Relaxed structures: BaZrO3

In BaZrO3, one Zr atom in 8 was replaced by Sc, Fe or Bi. All runs used one cell of 40 atoms, in which the atoms and the lattice relaxed.

Sc substituting for Zr in BaZrO3 (Pm-3m), 1 in 8, relaxed in PBE (Quantum ESPRESSO):
{"group": "Pm-3m", "cell": {"a": 8.461}, "sites": [["Ba", "8g", 0.2467, 0.2467, 0.2467], ["O", "6e", 0, 0, 0.2522], ["O", "6f", 0.2498, 0.5, 0.5], ["O", "12h", 0, 0.2505, 0.5], ["Sc", "1a", 0, 0, 0], ["Zr", "1b", 0.5, 0.5, 0.5], ["Zr", "3c", 0, 0.5, 0.5], ["Zr", "3d", 0, 0, 0.5]]}

Fe substituting for Zr in BaZrO3 (Pm-3m), 1 in 8, spin-polarized, relaxed in PBE (Quantum ESPRESSO):
{"group": "Pm-3m", "cell": {"a": 8.405}, "sites": [["Ba", "8g", 0.2465, 0.2465, 0.2465], ["Fe", "1a", 0, 0, 0], ["O", "6e", 0, 0, 0.242], ["O", "6f", 0.2492, 0.5, 0.5], ["O", "12h", 0, 0.2489, 0.5], ["Zr", "1b", 0.5, 0.5, 0.5], ["Zr", "3c", 0, 0.5, 0.5], ["Zr", "3d", 0, 0, 0.5]]}

Bi substituting for Zr in BaZrO3 (Pm-3m), 1 in 8, spin-polarized, relaxed in PBE (Quantum ESPRESSO):
40
Lattice="6.0133 3.4622 4.9089 -6.0116 3.4626 4.9066 0.0011 -6.9472 4.9236" pbc="T T T"
Bi -0.002 -0.003 3.639
O 1.726 0.908 4.697
O 0.208 -1.816 4.9
O -1.391 0.874 5.136
Zr -0.001 -3.477 6.1
Zr -3.008 1.728 6.092
Zr 3.005 1.728 6.093
O -4.624 2.582 7.048
O -1.569 -2.53 7.204
O 1.353 2.555 7.177
O -0.21 -5.138 7.301
O 2.889 -0.045 7.285
O -3.132 0.021 7.377
Ba 0.007 -0.024 7.371
O 1.444 -2.666 7.451
O 4.283 2.547 7.489
O -1.644 2.652 7.463
Zr -0.001 3.459 8.546
Zr -3.007 -1.746 8.554
Zr 3.005 -1.746 8.555
O 1.643 4.266 9.63
O -2.882 -3.512 9.731
O -1.441 -0.879 9.712
O 4.567 -0.825 9.659
Ba -0.003 -3.468 9.79
O 3.122 -3.446 9.824
Ba -2.972 1.712 9.794
O 0.061 1.715 9.773
Ba 2.97 1.706 9.803
O -4.445 -0.961 9.903
O 1.56 -0.879 9.86
O -1.354 4.363 9.916
Zr 0 -0.015 11.008
Ba -2.97 -1.736 12.214
O -0.061 -1.744 12.243
Ba 2.971 -1.741 12.222
O -1.561 0.85 12.157
Ba 0.002 3.439 12.226
O 1.44 0.85 12.304
Ba -0.007 -0.005 14.645
